Relaxed structures: WTe2

In WTe2, one W atom in 8 was replaced by Sn or Hf. All runs used one cell of 24 atoms, in which the atoms and the lattice relaxed.

Sn substituting for W in WTe2 (P63/mmc), 1 in 8, relaxed in r2SCAN+rVV10:
24
Lattice="7.1071 0.1292 0 -3.4416 6.125 0 0 0 14.7102" pbc="T T T"
Te 0.141 4.529 1.328
Te 1.719 0.858 1.759
Te 5.272 1.036 1.916
Te 3.688 4.111 2.077
W 3.381 1.85 3.675
Sn 0.194 2.492 3.675
W -1.204 5.014 3.675
W 1.548 5.1 3.675
Te 3.688 4.111 5.272
Te 5.272 1.036 5.433
Te 1.719 0.858 5.59
Te 0.141 4.529 6.022
Te 0.02 2.065 9.241
Te 3.572 2.118 9.219
Te -1.711 5.123 9.252
Te 1.872 5.193 9.25
W 1.802 1.068 11.03
W 5.341 1.135 11.03
W 0.08 4.127 11.03
W 3.63 4.161 11.03
Te 0.02 2.065 12.818
Te 3.572 2.118 12.841
Te -1.711 5.123 12.808
Te 1.872 5.193 12.809

Sn substituting for W in WTe2 (P63/mmc), 1 in 8, relaxed in rVV10:
24
Lattice="7.2275 0.1244 0 -3.506 6.2332 0 0 0 14.7418" pbc="T T T"
Te 0.131 4.591 1.294
Te 1.758 0.873 1.725
Te 5.367 1.047 1.877
Te 3.735 4.171 2.057
W 3.454 1.861 3.682
Sn 0.189 2.524 3.682
W -1.226 5.112 3.682
W 1.555 5.199 3.682
Te 3.735 4.171 5.308
Te 5.367 1.047 5.488
Te 1.758 0.873 5.64
Te 0.131 4.591 6.071
Te 0.019 2.105 9.234
Te 3.631 2.155 9.205
Te -1.748 5.216 9.248
Te 1.902 5.285 9.246
W 1.834 1.091 11.053
W 5.428 1.156 11.053
W 0.077 4.201 11.053
W 3.688 4.226 11.053
Te 0.019 2.105 12.873
Te 3.631 2.155 12.901
Te -1.748 5.216 12.859
Te 1.902 5.285 12.861

Hf substituting for W in WTe2 (P63/mmc), 1 in 8, relaxed in r2SCAN+rVV10:
{"group": "P-6m2", "cell": {"a": 7.155, "c": 14.111}, "sites": [["Hf", "1a", 0, 0, 0], ["Te", "2g", 0, 0, 0.374], ["Te", "2i", "2/3", "1/3", 0.1155], ["Te", "6n", 0.1692, 0.3384, 0.1338], ["Te", "6n", 0.5001, 0.0002, 0.3734], ["W", "1f", "2/3", "1/3", 0.5], ["W", "3j", 0.0324, 0.5162, 0], ["W", "3k", 0.1671, 0.3341, 0.5]]}

Hf substituting for W in WTe2 (P63/mmc), 1 in 8, relaxed in rVV10:
{"group": "P-6m2", "cell": {"a": 7.259, "c": 14.224}, "sites": [["Hf", "1a", 0, 0, 0], ["Te", "2g", 0, 0, 0.3728], ["Te", "2i", "2/3", "1/3", 0.116], ["Te", "6n", 0.1689, 0.3378, 0.1358], ["Te", "6n", 0.5002, 0.0004, 0.372], ["W", "1f", "2/3", "1/3", 0.5], ["W", "3j", 0.0358, 0.5179, 0], ["W", "3k", 0.1673, 0.3345, 0.5]]}
